Crystal record: Ti3InN (Cmmm)

The starting structure is a calculated one from the Alexandria database (agm005758875).

Our DFT code relaxed the cell in r2SCAN, with our DFT code's soft PAW datasets, plane waves to 500 eV, Gaussian smearing of 0.1 eV. A copy was also relaxed with PBEsol (our DFT code).

Computing times, on virtual CPUs of a shared AMD EPYC server
Method | k-points | One run
r2SCAN (our DFT code) | 4×4×10 | 58 s on 1 CPU
PBEsol (our DFT code) | 4×4×10 | 31 s on 1 CPU
MVS (VASP) | 4×4×10 | not given
r2SCAN+D3(BJ) (our DFT code) | 4×4×10 | 38 s on 1 CPU
HSE06 (our DFT code) | 4×4×10 | 81 s on 4 CPUs
HSEsol+SOC (our DFT code) | 4×4×10 | 3.3 min on 12 CPUs
PBEsol+DMFT (w2dynamics) | 12×6×6 | not given
One run is the wall time to compute the 10-atom cell from scratch, at fixed geometry with those k-points, plus any analysis of its bands, orbitals and charges, which differs between methods. DMFT's k-points and times are for primitive cells, which can have fewer atoms, and one run covers its bands and all the iterations of its loop.

The resistivity is only the part that phonons cause in a perfect, ordered crystal, by the Boltzmann equation with harmonic phonons and no thermal expansion. In tests, half of 74 compounds measured 1.1 to 2 times r2SCAN's value, or 1.2 to 2.1 times PBEsol's, in part from their defects. A quarter measured more, carbides often several times as much, and a few about a third less than was computed. With a mean free path under about 3 nm a real metal's resistivity begins to saturate. That is left out, and may be why PBEsol puts titanium's and vanadium's about 25% high. Vanadium's is 60% high in r2SCAN, which makes its coupling too strong. The mean over directions is the inverse of the mean conductivity, and is near a polycrystal's value.

Property | r2SCAN | PBEsol
Formation energy (eV/atom) | −0.976 | −0.970
Volume per atom (Å³) | 15.27 | 14.91
Resistivity from phonons at 300 K (mean over directions), in μΩ cm | 82.2 | 71.8
Bulk modulus (GPa) | n/a | 139

It has no band gap in r2SCAN, and the states at the Fermi level are mainly Ti d. It has none in HSE06 or HSEsol+SOC either. Dynamical mean-field theory (PBEsol+DMFT in w2dynamics; U = 4.6 eV and J = 0.57 eV on Ti d; a static U of 6 eV on N p) describes the paramagnet at 600 K. Such results depend on U and J, and some true Mott insulators stay metals. The paramagnet is a Fermi liquid. It has a mass enhancement of 1.2 and no large unscreened d moment.

A sample of this composition has been made, with a cell that fits Pm-3m (quoted by Chen et al., 2017).

At 0 K, r2SCAN finds no imaginary vibration in a supercell of 160 atoms.

data_Ti3InN
_symmetry_space_group_name_H-M 'Cmmm'
_symmetry_Int_Tables_number 65
_cell_length_a 8.448
_cell_length_b 11.715
_cell_length_c 3.086
_cell_angle_alpha 90
_cell_angle_beta 90
_cell_angle_gamma 90
loop_
_atom_site_label
_atom_site_fract_x
_atom_site_fract_y
_atom_site_fract_z
N1 0.25 0.25 0
Ti1 0 0.2788 0
Ti2 0.2127 0.1391 0.5
In1 0 0 0
In2 0 0.5 0.5